Relaxed structures: Fe3Si

Hydrostatic pressure was applied to Fe3Si. The atoms and the lattice relaxed at each pressure.

Fe3Si (Fm-3m), spin-polarized, relaxed in PBE (VASP):
{"group": "Fm-3m", "cell": {"a": 5.6}, "sites": [["Fe", "4b", 0, 0, 0.5], ["Fe", "8c", 0.25, 0.25, 0.25], ["Si", "4a", 0, 0, 0]]}

Fe3Si (Fm-3m), spin-polarized, relaxed in r2SCAN (GPAW) (doubtful):
{"group": "Fm-3m", "cell": {"a": 5.651}, "sites": [["Fe", "4b", 0, 0, 0.5], ["Fe", "8c", 0.25, 0.25, 0.25], ["Si", "4a", 0, 0, 0]]}

Fe3Si (Fm-3m), at 5 GPa, spin-polarized, relaxed in PBE (VASP):
{"group": "Fm-3m", "cell": {"a": 5.559}, "sites": [["Fe", "4b", 0, 0, 0.5], ["Fe", "8c", 0.25, 0.25, 0.25], ["Si", "4a", 0, 0, 0]]}

Fe3Si (Fm-3m), at 5 GPa, spin-polarized, relaxed in PBEsol (GPAW):
{"group": "Fm-3m", "cell": {"a": 5.514}, "sites": [["Fe", "4b", 0, 0, 0.5], ["Fe", "8c", 0.25, 0.25, 0.25], ["Si", "4a", 0, 0, 0]]}

Fe3Si (Fm-3m), at 5 GPa, spin-polarized, relaxed in r2SCAN (GPAW) (doubtful):
{"group": "Fm-3m", "cell": {"a": 5.602}, "sites": [["Fe", "4b", 0, 0, 0.5], ["Fe", "8c", 0.25, 0.25, 0.25], ["Si", "4a", 0, 0, 0]]}

Fe3Si (Fm-3m), at 10 GPa, spin-polarized, relaxed in PBE (VASP):
{"group": "Fm-3m", "cell": {"a": 5.521}, "sites": [["Fe", "4b", 0, 0, 0.5], ["Fe", "8c", 0.25, 0.25, 0.25], ["Si", "4a", 0, 0, 0]]}

Fe3Si (Fm-3m), at 10 GPa, spin-polarized, relaxed in PBEsol (GPAW):
{"group": "Fm-3m", "cell": {"a": 5.478}, "sites": [["Fe", "4b", 0, 0, 0.5], ["Fe", "8c", 0.25, 0.25, 0.25], ["Si", "4a", 0, 0, 0]]}

Fe3Si (Fm-3m), at 10 GPa, spin-polarized, relaxed in r2SCAN (GPAW) (doubtful):
{"group": "Fm-3m", "cell": {"a": 5.556}, "sites": [["Fe", "4b", 0, 0, 0.5], ["Fe", "8c", 0.25, 0.25, 0.25], ["Si", "4a", 0, 0, 0]]}

Fe3Si (Fm-3m), at 20 GPa, spin-polarized, relaxed in PBE (VASP):
{"group": "Fm-3m", "cell": {"a": 5.452}, "sites": [["Fe", "4b", 0, 0, 0.5], ["Fe", "8c", 0.25, 0.25, 0.25], ["Si", "4a", 0, 0, 0]]}

Fe3Si (Fm-3m), at 20 GPa, spin-polarized, relaxed in PBEsol (GPAW):
{"group": "Fm-3m", "cell": {"a": 5.418}, "sites": [["Fe", "4b", 0, 0, 0.5], ["Fe", "8c", 0.25, 0.25, 0.25], ["Si", "4a", 0, 0, 0]]}

Fe3Si (Fm-3m), at 20 GPa, spin-polarized, relaxed in r2SCAN (GPAW) (doubtful):
{"group": "Fm-3m", "cell": {"a": 5.475}, "sites": [["Fe", "4b", 0, 0, 0.5], ["Fe", "8c", 0.25, 0.25, 0.25], ["Si", "4a", 0, 0, 0]]}
